Ce2CoZrO6 (Fm-3m)

Ce2CoZrO6 was built from La2CoTiO6 (Fm-3m) by replacing Ti by Zr, then replacing La by Ce.

How was it computed?
Structure relaxed by PBE in a DFT program. Relaxed separately: the machine-learned potential MACE-MPA-0.

Computing times, on virtual CPUs of a shared Intel Xeon (Granite Rapids) server
Method | k-points | One run
PBE | 7×7×7 | 72 s on 1 CPU
MACE-MPA-0 | n/a | under 1 s on 1 CPU
One run is the wall time to compute the 10-atom cell from scratch, at fixed geometry with those k-points, plus any analysis of its bands, orbitals and charges, which differs between methods.

A machine-learned potential finds that this structure, once disturbed, distorts and gains at least 192 meV per atom. The density of states is a broadened average over interpolated bands, and can be 20% or more from the value at the Fermi level itself. PBE often misses the gap of magnetic compounds like this one. PBE: Without U the 4f levels lie too near the Fermi level. Bulk Ce2CoZrO6 was computed with parallel spins. At its relaxed geometry under PBE, the lower of two antiparallel starts ends within 15 meV per magnetic atom, so the true order is left open.

Where are the atoms?
The crystal is cubic (Fm-3m). Its primitive cell in extended XYZ format, in Å:
10
Lattice="0 3.9776 3.9776 3.9776 0 3.9776 3.9776 3.9776 0" pbc="T T T"
O 3.978 2.052 3.978
O 5.903 3.978 3.978
O 3.978 5.903 3.978
O 2.052 3.978 3.978
O 3.978 3.978 5.903
O 3.978 3.978 2.052
Zr 0 0 0
Co 3.978 3.978 3.978
Ce 5.966 5.966 5.966
Ce 1.989 1.989 1.989

What does the calculation predict?
Formation energy (eV/atom): PBE gives −2.589
Spin moment per atom (μB): PBE gives 0.30
Volume per atom (Å³): PBE gives 12.59, MACE-MPA-0 gives 13.14
Density of states at E_F (states/eV per atom): PBE gives 1.47

It has no band gap in PBE, and the states at the Fermi level are mainly Ce f.

What is known of its stability?
At 0 K, MACE-MPA-0 finds it unstable, with imaginary vibration at the zone centre (down to 256i cm⁻¹).